Relaxed structures: SnF2

In SnF2, every Sn atom was replaced by Ge or Pb. Each began in the structure of SnF2, and the atoms and the lattice relaxed within its symmetry.

SnF2 (P41212), relaxed in LDA (GPAW):
{"group": "P4_12_12", "cell": {"a": 4.902, "c": 8.022}, "sites": [["F", "8b", 0.1365, 0.252, 0.1728], ["Sn", "4a", 0.025, 0.025, 0.5]]}

GeF2 (P41212), relaxed in PBEsol (VASP):
{"group": "P4_12_12", "cell": {"a": 4.909, "c": 7.911}, "sites": [["F", "8b", 0.1375, 0.2605, 0.1637], ["Ge", "4a", 0.0101, 0.0101, 0]]}

GeF2 (P41212), relaxed in LDA (GPAW):
{"group": "P4_12_12", "cell": {"a": 4.718, "c": 7.64}, "sites": [["F", "8b", 0.1353, 0.2556, 0.1687], ["Ge", "4a", 0.0041, 0.0041, 0.5]]}

PbF2 (P41212), relaxed in PBEsol (VASP) (doubtful):
{"group": "P4_12_12", "cell": {"a": 5.14, "c": 8.036}, "sites": [["F", "8b", 0.1358, 0.2373, 0.2008], ["Pb", "4a", 0.0398, 0.0398, 0.5]]}

PbF2 (P41212), relaxed in LDA (GPAW):
{"group": "P4_12_12", "cell": {"a": 4.954, "c": 7.954}, "sites": [["F", "8b", 0.1279, 0.2444, 0.1954], ["Pb", "4a", 0.0483, 0.0483, 0.5]]}

PbF2 (P41212), held on the lattice of SnF2, relaxed in PBEsol (VASP):
{"group": "P4_12_12", "cell": {"a": 5.05, "c": 8.181}, "sites": [["F", "8b", 0.1295, 0.2409, 0.1996], ["Pb", "4a", 0.0428, 0.0428, 0.5]]}

PbF2 (P41212), held on the lattice of SnF2, relaxed in LDA (GPAW):
{"group": "P4_12_12", "cell": {"a": 4.902, "c": 8.022}, "sites": [["F", "8b", 0.1247, 0.2465, 0.1951], ["Pb", "4a", 0.0503, 0.0503, 0.5]]}
